Relaxed structures: Sr2ZnMoO6

Superlattices of Sr2ZnMoO6 and Ba2ZnMoO6 were built with (111) interfaces. Each has n planes of Sr and then n of Ba, and n was varied. Each stands free: its atoms and lattice relaxed, so the two kinds of layer share one in-plane lattice. The two pure crystals are given unstrained, in the same structure.

Sr2ZnMoO6 (Fm-3m), unstable to distortion according to a learned potential, relaxed in LDA (Quantum ESPRESSO):
{"group": "Fm-3m", "cell": {"a": 7.817}, "sites": [["Mo", "4a", 0, 0, 0], ["O", "24e", 0, 0, 0.242], ["Sr", "8c", 0.25, 0.25, 0.25], ["Zn", "4b", 0, 0, 0.5]]}

Ba2ZnMoO6 (Fm-3m), relaxed in LDA (Quantum ESPRESSO):
{"group": "Fm-3m", "cell": {"a": 7.996}, "sites": [["Ba", "8c", 0.25, 0.25, 0.25], ["Mo", "4a", 0, 0, 0], ["O", "24e", 0, 0, 0.2389], ["Zn", "4b", 0, 0, 0.5]]}
